Relaxed structures: Ba3Cu4Sb4

In Ba3Cu4Sb4, one Cu atom in 12 (3-fold site) was replaced by Ni or Au. All runs used one cell of 33 atoms, in which the atoms and the lattice relaxed.

Ba3Cu4Sb4 (P-1), relaxed in PBEsol:
{"group": "P-1", "cell": {"a": 4.543, "b": 4.739, "c": 13.47, "alpha": 80.24, "beta": 80.31, "gamma": 89.95}, "sites": [["Ba", "1a", 0, 0, 0], ["Ba", "2i", 0.345, 0.852, 0.3103], ["Cu", "2i", 0.0997, 0.5994, 0.8001], ["Cu", "2i", 0.2525, 0.2111, 0.4996], ["Sb", "2i", 0.1969, 0.6716, 0.6026], ["Sb", "2i", 0.444, 0.446, 0.1123]]}

Ba3Cu4Sb4 (P-1), relaxed in r2SCAN:
{"group": "P-1", "cell": {"a": 4.606, "b": 4.836, "c": 13.64, "alpha": 79.87, "beta": 80.29, "gamma": 89.99}, "sites": [["Ba", "1a", 0, 0, 0], ["Ba", "2i", 0.344, 0.8461, 0.3123], ["Cu", "2i", 0.0995, 0.6006, 0.8006], ["Cu", "2i", 0.2521, 0.2272, 0.4979], ["Sb", "2i", 0.1973, 0.6847, 0.6036], ["Sb", "2i", 0.4441, 0.4444, 0.1122]]}

Ni substituting for Cu (3-fold site) in Ba3Cu4Sb4 (P-1), 1 in 12, relaxed in PBEsol:
33
Lattice="-0.8245 -4.5256 4.6598 0.8239 -9.0502 -4.6589 13.2896 2.2632 0.0483" pbc="T T T"
Ba 0.867 -9.041 -4.634
Sb 8.552 -6.788 -3.101
Cu 11.127 -6.788 -2.748
Sb 12.269 -9.055 -2.536
Sb 12.269 -4.52 -2.53
Sb 1.902 -11.277 -2.08
Sb 1.9 -6.823 -2.061
Ni 2.967 -9.05 -1.862
Cu 2.991 -4.534 -1.846
Sb 5.474 -9.046 -1.523
Sb 5.562 -4.537 -1.512
Cu 6.803 -11.274 -0.953
Cu 6.81 -6.819 -0.965
Cu 6.815 -2.267 -0.956
Ba 9.307 -9.05 -0.652
Ba 9.29 -4.526 -0.66
Ba 9.282 0.001 -0.647
Ba 0.051 -9.059 -0.01
Ba 0.005 -4.525 0.001
Ba 3.973 -11.307 0.692
Ba 3.99 -6.805 0.697
Ba 3.986 -2.251 0.703
Cu 6.479 -9.057 0.948
Cu 6.467 -4.522 1.009
Cu 6.444 0.002 1.05
Sb 7.725 -6.789 1.556
Sb 7.725 -2.262 1.564
Cu 10.291 -6.791 1.908
Cu 10.292 -2.26 1.91
Sb 11.424 -4.526 2.124
Sb 1.037 -6.788 2.584
Cu 2.171 -4.516 2.788
Sb 4.735 -4.515 3.16

Ni substituting for Cu (3-fold site) in Ba3Cu4Sb4 (P-1), 1 in 12, relaxed in r2SCAN:
33
Lattice="-0.8535 -4.5765 4.7563 0.8528 -9.1522 -4.7557 13.4686 2.2888 -0.0016" pbc="T T T"
Ba 0.901 -9.141 -4.726
Sb 8.697 -6.864 -3.23
Cu 11.29 -6.864 -2.854
Sb 12.446 -4.57 -2.633
Sb 1.937 -11.402 -2.121
Sb 1.936 -6.903 -2.097
Ni 3.008 -9.152 -1.904
Cu 3.036 -4.587 -1.879
Sb 5.531 -9.147 -1.552
Sb 5.621 -4.592 -1.516
Cu 6.88 -11.391 -1.018
Cu 6.891 -6.905 -1.043
Cu 6.895 -2.294 -1.04
Ba 9.442 -9.152 -0.723
Ba 9.402 -4.576 -0.73
Ba 9.394 0.002 -0.714
Ba 0.056 -9.164 -0.01
Ba 0.006 -4.577 0.002
Ba 4.029 -11.428 0.71
Ba 4.052 -6.886 0.721
Ba 4.044 -2.278 0.721
Cu 6.605 -9.16 0.913
Cu 6.558 -4.574 1.047
Cu 6.531 0.006 1.102
Sb 7.84 -6.866 1.518
Sb 7.838 -2.287 1.527
Cu 10.424 -6.866 1.896
Cu 10.422 -2.286 1.901
Sb 11.57 -4.576 2.116
Sb 11.595 -0.006 2.111
Sb 1.036 -6.865 2.638
Cu 2.188 -4.567 2.847
Sb 4.769 -4.563 3.248

Au substituting for Cu (3-fold site) in Ba3Cu4Sb4 (P-1), 1 in 12, relaxed in PBEsol:
33
Lattice="-0.8229 -4.5636 4.6578 0.8256 -9.1208 -4.651 13.3545 2.278 0.0606" pbc="T T T"
Ba 14.165 -6.865 -4.56
Sb 8.62 -6.853 -3.069
Cu 11.189 -6.845 -2.732
Sb 12.284 -9.144 -2.507
Sb 12.288 -4.546 -2.538
Sb 1.822 -6.729 -2.096
Cu 3.021 -4.515 -1.856
Au 3.006 -9.122 -1.839
Sb 5.714 -9.115 -1.5
Sb 5.578 -4.539 -1.511
Cu 6.863 -11.44 -0.916
Cu 6.865 -6.789 -0.938
Cu 6.842 -2.264 -0.936
Ba 9.33 -9.128 -0.634
Ba 9.336 -4.556 -0.638
Ba 9.345 -0.008 -0.645
Ba 13.349 -6.824 0.033
Ba 13.33 -2.283 0.057
Ba 4.022 -11.407 0.71
Ba 4.019 -6.851 0.68
Ba 4.012 -2.268 0.723
Cu 6.507 -4.576 0.999
Cu 6.539 -0.006 0.961
Cu 6.521 -9.143 1.059
Sb 7.772 -6.848 1.581
Sb 7.77 -2.297 1.576
Cu 10.343 -6.835 1.913
Cu 10.339 -2.297 1.921
Sb 11.486 -4.565 2.132
Sb 1.032 -6.843 2.583
Sb 0.991 -2.395 2.592
Cu 2.195 -4.607 2.817
Sb 4.756 -4.565 3.13

Au substituting for Cu (3-fold site) in Ba3Cu4Sb4 (P-1), 1 in 12, relaxed in r2SCAN:
33
Lattice="-0.852 -4.6254 4.747 0.8539 -9.2482 -4.7442 13.5182 2.3104 0.0085" pbc="T T T"
Ba 14.36 -6.958 -4.706
Sb 8.764 -6.946 -3.226
Cu 11.344 -6.94 -2.838
Sb 12.453 -4.61 -2.643
Sb 1.85 -6.823 -2.133
Au 3.043 -9.248 -1.886
Cu 3.055 -4.577 -1.901
Sb 5.766 -9.242 -1.487
Sb 5.624 -4.604 -1.503
Cu 6.948 -6.88 -1.068
Cu 6.92 -2.298 -1.052
Cu 6.941 -11.604 -1.035
Ba 9.423 -9.253 -0.715
Ba 9.437 -4.619 -0.715
Ba 9.442 -0.009 -0.724
Ba 13.517 -6.919 -0.022
Ba 13.496 -2.314 0.004
Ba 4.085 -11.563 0.73
Ba 4.089 -6.947 0.701
Ba 4.079 -2.297 0.75
Cu 6.62 -0.002 1.019
Cu 6.597 -9.269 1.143
Cu 6.59 -4.636 1.062
Sb 7.884 -6.94 1.515
Sb 7.884 -2.326 1.512
Cu 10.467 -6.93 1.9
Cu 10.466 -2.328 1.905
Sb 11.621 -4.628 2.118
Sb 11.595 -0.022 2.128
Sb 1.033 -6.936 2.634
Sb 0.992 -2.424 2.64
Cu 2.2 -4.669 2.863
Sb 4.773 -4.63 3.228
